Relaxed structures: AgCuIn2Te4

Biaxial strain was applied to AgCuIn2Te4 in the (001) plane. Positive strain is tensile. The atoms and the rest of the lattice relaxed, so that the only stress is the imposed one.

AgCuIn2Te4 (I-42m), relaxed in r2SCAN+D3(BJ) (our DFT code):
{"group": "I-42m", "cell": {"a": 6.332, "c": 12.583}, "sites": [["Ag", "2a", 0, 0, 0], ["Cu", "2b", 0, 0, 0.5], ["In", "4d", 0, 0.5, 0.25], ["Te", "8i", 0.2364, 0.2364, 0.6146]]}

AgCuIn2Te4 (I-42m), -2% biaxial strain in the (001) plane, relaxed in r2SCAN (our DFT code):
{"group": "I-42m", "cell": {"a": 6.243, "c": 12.981}, "sites": [["Ag", "2a", 0, 0, 0], ["Cu", "2b", 0, 0, 0.5], ["In", "4d", 0, 0.5, 0.25], ["Te", "8i", 0.2365, 0.2365, 0.6155]]}

AgCuIn2Te4 (I-42m), -2% biaxial strain in the (001) plane, relaxed in PBEsol (our DFT code):
{"group": "I-42m", "cell": {"a": 6.194, "c": 12.832}, "sites": [["Ag", "2a", 0, 0, 0], ["Cu", "2b", 0, 0, 0.5], ["In", "4d", 0, 0.5, 0.25], ["Te", "8i", 0.2371, 0.2371, 0.6136]]}

AgCuIn2Te4 (I-42m), -2% biaxial strain in the (001) plane, relaxed in N12 (VASP):
{"group": "I-42m", "cell": {"a": 6.212, "c": 12.913}, "sites": [["Ag", "2a", 0, 0, 0], ["Cu", "2b", 0, 0, 0.5], ["In", "4d", 0, 0.5, 0.25], ["Te", "8i", 0.2373, 0.2373, 0.6154]]}

AgCuIn2Te4 (I-42m), -2% biaxial strain in the (001) plane, relaxed in r2SCAN+D3(BJ) (our DFT code):
{"group": "I-42m", "cell": {"a": 6.205, "c": 12.911}, "sites": [["Ag", "2a", 0, 0, 0], ["Cu", "2b", 0, 0, 0.5], ["In", "4d", 0, 0.5, 0.25], ["Te", "8i", 0.2365, 0.2365, 0.6154]]}

AgCuIn2Te4 (I-42m), -2% biaxial strain in the (001) plane, relaxed in HSE06 (our DFT code):
{"group": "I-42m", "cell": {"a": 6.239, "c": 13.055}, "sites": [["Ag", "2a", 0, 0, 0], ["Cu", "2b", 0, 0, 0.5], ["In", "4d", 0, 0.5, 0.25], ["Te", "8i", 0.2375, 0.2375, 0.6175]]}

AgCuIn2Te4 (I-42m), -2% biaxial strain in the (001) plane, relaxed in LDA (SIESTA):
{"group": "I-42m", "cell": {"a": 6.158, "c": 12.695}, "sites": [["Ag", "2a", 0, 0, 0], ["Cu", "2b", 0, 0, 0.5], ["In", "4d", 0, 0.5, 0.25], ["Te", "8i", 0.2378, 0.2378, 0.613]]}

AgCuIn2Te4 (I-42m), -1% biaxial strain in the (001) plane, relaxed in r2SCAN (our DFT code):
{"group": "I-42m", "cell": {"a": 6.307, "c": 12.821}, "sites": [["Ag", "2a", 0, 0, 0], ["Cu", "2b", 0, 0, 0.5], ["In", "4d", 0, 0.5, 0.25], ["Te", "8i", 0.2364, 0.2364, 0.6152]]}

AgCuIn2Te4 (I-42m), -1% biaxial strain in the (001) plane, relaxed in PBEsol (our DFT code):
{"group": "I-42m", "cell": {"a": 6.257, "c": 12.67}, "sites": [["Ag", "2a", 0, 0, 0], ["Cu", "2b", 0, 0, 0.5], ["In", "4d", 0, 0.5, 0.25], ["Te", "8i", 0.2371, 0.2371, 0.6131]]}

AgCuIn2Te4 (I-42m), -1% biaxial strain in the (001) plane, relaxed in N12 (VASP):
{"group": "I-42m", "cell": {"a": 6.275, "c": 12.757}, "sites": [["Ag", "2a", 0, 0, 0], ["Cu", "2b", 0, 0, 0.5], ["In", "4d", 0, 0.5, 0.25], ["Te", "8i", 0.2373, 0.2373, 0.615]]}

AgCuIn2Te4 (I-42m), -1% biaxial strain in the (001) plane, relaxed in r2SCAN+D3(BJ) (our DFT code):
{"group": "I-42m", "cell": {"a": 6.269, "c": 12.748}, "sites": [["Ag", "2a", 0, 0, 0], ["Cu", "2b", 0, 0, 0.5], ["In", "4d", 0, 0.5, 0.25], ["Te", "8i", 0.2365, 0.2365, 0.615]]}

AgCuIn2Te4 (I-42m), -1% biaxial strain in the (001) plane, relaxed in HSE06 (our DFT code):
{"group": "I-42m", "cell": {"a": 6.303, "c": 12.898}, "sites": [["Ag", "2a", 0, 0, 0], ["Cu", "2b", 0, 0, 0.5], ["In", "4d", 0, 0.5, 0.25], ["Te", "8i", 0.2375, 0.2375, 0.6171]]}

AgCuIn2Te4 (I-42m), -1% biaxial strain in the (001) plane, relaxed in LDA (SIESTA):
{"group": "I-42m", "cell": {"a": 6.221, "c": 12.529}, "sites": [["Ag", "2a", 0, 0, 0], ["Cu", "2b", 0, 0, 0.5], ["In", "4d", 0, 0.5, 0.25], ["Te", "8i", 0.2378, 0.2378, 0.6125]]}

AgCuIn2Te4 (I-42m), +1% biaxial strain in the (001) plane, relaxed in r2SCAN (our DFT code):
{"group": "I-42m", "cell": {"a": 6.434, "c": 12.497}, "sites": [["Ag", "2a", 0, 0, 0], ["Cu", "2b", 0, 0, 0.5], ["In", "4d", 0, 0.5, 0.25], ["Te", "8i", 0.2363, 0.2363, 0.6145]]}

AgCuIn2Te4 (I-42m), +1% biaxial strain in the (001) plane, relaxed in PBEsol (our DFT code):
{"group": "I-42m", "cell": {"a": 6.384, "c": 12.337}, "sites": [["Ag", "2a", 0, 0, 0], ["Cu", "2b", 0, 0, 0.5], ["In", "4d", 0, 0.5, 0.25], ["Te", "8i", 0.2372, 0.2372, 0.6123]]}

AgCuIn2Te4 (I-42m), +1% biaxial strain in the (001) plane, relaxed in N12 (VASP):
{"group": "I-42m", "cell": {"a": 6.402, "c": 12.443}, "sites": [["Ag", "2a", 0, 0, 0], ["Cu", "2b", 0, 0, 0.5], ["In", "4d", 0, 0.5, 0.25], ["Te", "8i", 0.2372, 0.2372, 0.6142]]}

AgCuIn2Te4 (I-42m), +1% biaxial strain in the (001) plane, relaxed in r2SCAN+D3(BJ) (our DFT code):
{"group": "I-42m", "cell": {"a": 6.395, "c": 12.416}, "sites": [["Ag", "2a", 0, 0, 0], ["Cu", "2b", 0, 0, 0.5], ["In", "4d", 0, 0.5, 0.25], ["Te", "8i", 0.2364, 0.2364, 0.6143]]}

AgCuIn2Te4 (I-42m), +1% biaxial strain in the (001) plane, relaxed in HSE06 (our DFT code):
{"group": "I-42m", "cell": {"a": 6.43, "c": 12.584}, "sites": [["Ag", "2a", 0, 0, 0], ["Cu", "2b", 0, 0, 0.5], ["In", "4d", 0, 0.5, 0.25], ["Te", "8i", 0.2376, 0.2376, 0.6165]]}

AgCuIn2Te4 (I-42m), +1% biaxial strain in the (001) plane, relaxed in LDA (SIESTA):
{"group": "I-42m", "cell": {"a": 6.347, "c": 12.187}, "sites": [["Ag", "2a", 0, 0, 0], ["Cu", "2b", 0, 0, 0.5], ["In", "4d", 0, 0.5, 0.25], ["Te", "8i", 0.2379, 0.2379, 0.6115]]}

AgCuIn2Te4 (I-42m), +2% biaxial strain in the (001) plane, relaxed in r2SCAN (our DFT code):
{"group": "I-42m", "cell": {"a": 6.498, "c": 12.331}, "sites": [["Ag", "2a", 0, 0, 0], ["Cu", "2b", 0, 0, 0.5], ["In", "4d", 0, 0.5, 0.25], ["Te", "8i", 0.2363, 0.2363, 0.6141]]}

AgCuIn2Te4 (I-42m), +2% biaxial strain in the (001) plane, relaxed in PBEsol (our DFT code):
{"group": "I-42m", "cell": {"a": 6.447, "c": 12.167}, "sites": [["Ag", "2a", 0, 0, 0], ["Cu", "2b", 0, 0, 0.5], ["In", "4d", 0, 0.5, 0.25], ["Te", "8i", 0.2372, 0.2372, 0.6118]]}

AgCuIn2Te4 (I-42m), +2% biaxial strain in the (001) plane, relaxed in N12 (VASP):
{"group": "I-42m", "cell": {"a": 6.465, "c": 12.281}, "sites": [["Ag", "2a", 0, 0, 0], ["Cu", "2b", 0, 0, 0.5], ["In", "4d", 0, 0.5, 0.25], ["Te", "8i", 0.2372, 0.2372, 0.6138]]}

AgCuIn2Te4 (I-42m), +2% biaxial strain in the (001) plane, relaxed in r2SCAN+D3(BJ) (our DFT code):
{"group": "I-42m", "cell": {"a": 6.459, "c": 12.246}, "sites": [["Ag", "2a", 0, 0, 0], ["Cu", "2b", 0, 0, 0.5], ["In", "4d", 0, 0.5, 0.25], ["Te", "8i", 0.2364, 0.2364, 0.6139]]}

AgCuIn2Te4 (I-42m), +2% biaxial strain in the (001) plane, relaxed in HSE06 (our DFT code):
{"group": "I-42m", "cell": {"a": 6.494, "c": 12.425}, "sites": [["Ag", "2a", 0, 0, 0], ["Cu", "2b", 0, 0, 0.5], ["In", "4d", 0, 0.5, 0.25], ["Te", "8i", 0.2376, 0.2376, 0.6161]]}

AgCuIn2Te4 (I-42m), +2% biaxial strain in the (001) plane, relaxed in LDA (SIESTA):
{"group": "I-42m", "cell": {"a": 6.41, "c": 12.01}, "sites": [["Ag", "2a", 0, 0, 0], ["Cu", "2b", 0, 0, 0.5], ["In", "4d", 0, 0.5, 0.25], ["Te", "8i", 0.2379, 0.2379, 0.611]]}

AgCuIn2Te4 (I-42m), +2% biaxial strain in the (001) plane, other dimensions held, relaxed in r2SCAN (our DFT code):
{"group": "I-42m", "cell": {"a": 6.498, "c": 12.66}, "sites": [["Ag", "2a", 0, 0, 0], ["Cu", "2b", 0, 0, 0.5], ["In", "4d", 0, 0.5, 0.25], ["Te", "8i", 0.2362, 0.2362, 0.6149]]}

AgCuIn2Te4 (I-42m), +2% biaxial strain in the (001) plane, other dimensions held, relaxed in PBEsol (our DFT code):
{"group": "I-42m", "cell": {"a": 6.447, "c": 12.506}, "sites": [["Ag", "2a", 0, 0, 0], ["Cu", "2b", 0, 0, 0.5], ["In", "4d", 0, 0.5, 0.25], ["Te", "8i", 0.2371, 0.2371, 0.6126]]}

AgCuIn2Te4 (I-42m), +2% biaxial strain in the (001) plane, other dimensions held, relaxed in N12 (VASP):
{"group": "I-42m", "cell": {"a": 6.465, "c": 12.603}, "sites": [["Ag", "2a", 0, 0, 0], ["Cu", "2b", 0, 0, 0.5], ["In", "4d", 0, 0.5, 0.25], ["Te", "8i", 0.2372, 0.2372, 0.6147]]}

AgCuIn2Te4 (I-42m), +2% biaxial strain in the (001) plane, other dimensions held, relaxed in r2SCAN+D3(BJ) (our DFT code):
{"group": "I-42m", "cell": {"a": 6.459, "c": 12.583}, "sites": [["Ag", "2a", 0, 0, 0], ["Cu", "2b", 0, 0, 0.5], ["In", "4d", 0, 0.5, 0.25], ["Te", "8i", 0.2363, 0.2363, 0.6147]]}

AgCuIn2Te4 (I-42m), +2% biaxial strain in the (001) plane, other dimensions held, relaxed in HSE06 (our DFT code):
{"group": "I-42m", "cell": {"a": 6.494, "c": 12.742}, "sites": [["Ag", "2a", 0, 0, 0], ["Cu", "2b", 0, 0, 0.5], ["In", "4d", 0, 0.5, 0.25], ["Te", "8i", 0.2376, 0.2376, 0.6172]]}

AgCuIn2Te4 (I-42m), +2% biaxial strain in the (001) plane, other dimensions held, relaxed in LDA (SIESTA):
{"group": "I-42m", "cell": {"a": 6.41, "c": 12.361}, "sites": [["Ag", "2a", 0, 0, 0], ["Cu", "2b", 0, 0, 0.5], ["In", "4d", 0, 0.5, 0.25], ["Te", "8i", 0.2378, 0.2378, 0.6116]]}
